BaSrSe2O8 (R-3)

The starting structure is a calculated one from the Alexandria database (agm004874117).

How was it computed?
The geometry is from r2SCAN (our DFT code, 500 eV cutoff) under symmetry constraints. Values from PBEsol (our DFT code) and the machine-learned potential SevenNet-0 follow a separate relaxation.

Computing times, on virtual CPUs of a shared Intel Xeon server
Method | k-points | One run
r2SCAN (our DFT code) | 6×6×6 | 2.1 min on 1 CPU
r2SCAN (VASP) | 6×6×6 | not given
PBEsol (our DFT code) | 6×6×6 | 88 s on 1 CPU
r2SCAN+D3(BJ)-ATM (our DFT code) | 6×6×6 | 63 s on 1 CPU
rMGGAC (VASP) | 6×6×6 | not given
DD-RSH-CAM (our DFT code) | 3×3×3 | 1.8 min on 1 CPU
HSE06 (VASP) | 3×3×3 | not given
SevenNet-0 | n/a | under 1 s on 1 CPU
One run is the wall time to compute the 12-atom cell from scratch, at fixed geometry with those k-points, plus any analysis of its bands, orbitals and charges, which differs between methods. One run of DD-RSH-CAM (our DFT code) leaves out the run for its permittivity.

Where are the atoms?
Trigonal, R-3 (No. 148, hexagonal axes), with a = 5.333 Å, c = 23.073 Å
O 6c (0, 0, 0.3262), 18f (0.3113, 0.0411, 0.2321)
Se 6c (0, 0, 0.2548)
Sr 3b (0, 0, 1/2)
Ba 3a (0, 0, 0)

Sr has 6 O at 2.55 Å.

What does the calculation predict?
Property | Method and value
Formation energy (eV/atom) | r2SCAN gives −1.815, PBEsol gives −1.726, SevenNet-0 gives −1.698
Bulk modulus (GPa) | PBEsol gives 44, SevenNet-0 gives 38
Shear modulus (GPa) | PBEsol gives 19, SevenNet-0 gives 15

What is known of its stability?
At 0 K, PBEsol finds no imaginary vibration at the zone centre.